Relaxed structures: Ga2Se3

Biaxial strain was applied to Ga2Se3 in the (100) plane. Positive strain is tensile. The atoms and the rest of the lattice relaxed, so that the only stress is the imposed one.

Ga2Se3 (Cc), -0.5% biaxial strain in the (100) plane, relaxed in PBE (GPAW):
{"group": "Cc", "cell": {"a": 6.818, "b": 11.922, "c": 6.74, "beta": 108.52}, "sites": [["Ga", "4a", 0.0011, 0.4143, 0.9991], ["Ga", "4a", 0.4691, 0.2515, 0.9949], ["Se", "4a", 0.3353, 0.0779, 0.1125], ["Se", "4a", 0.3564, 0.2596, 0.6063], ["Se", "4a", 0.3678, 0.4156, 0.1396]]}

Ga2Se3 (Cc), -1% biaxial strain in the (100) plane, relaxed in PBE (GPAW):
{"group": "Cc", "cell": {"a": 6.826, "b": 11.862, "c": 6.706, "beta": 108.4}, "sites": [["Ga", "4a", 0.0016, 0.4141, 0.9994], ["Ga", "4a", 0.4697, 0.2523, 0.9951], ["Se", "4a", 0.3348, 0.0781, 0.1122], ["Se", "4a", 0.3561, 0.2605, 0.6053], ["Se", "4a", 0.3675, 0.4169, 0.1404]]}

Ga2Se3 (Cc), -1.5% biaxial strain in the (100) plane, relaxed in PBE (GPAW):
{"group": "Cc", "cell": {"a": 6.833, "b": 11.802, "c": 6.672, "beta": 108.27}, "sites": [["Ga", "4a", 0.0297, 0.2471, 0.5047], ["Ga", "4a", 0.4979, 0.0861, 0.5003], ["Se", "4a", 0.1328, 0.0819, 0.3588], ["Se", "4a", 0.1442, 0.2386, 0.8956], ["Se", "4a", 0.1656, 0.4217, 0.3881]]}

Ga2Se3 (Cc), -1.5% biaxial strain in the (100) plane, other dimensions held, relaxed in PBE (GPAW):
{"group": "Cc", "cell": {"a": 6.8, "b": 11.802, "c": 6.672, "beta": 108.38}, "sites": [["Ga", "4a", 0.0016, 0.4141, 0.9996], ["Ga", "4a", 0.4702, 0.2526, 0.9954], ["Se", "4a", 0.3327, 0.0783, 0.1115], ["Se", "4a", 0.3569, 0.2617, 0.6046], ["Se", "4a", 0.3684, 0.4182, 0.1413]]}
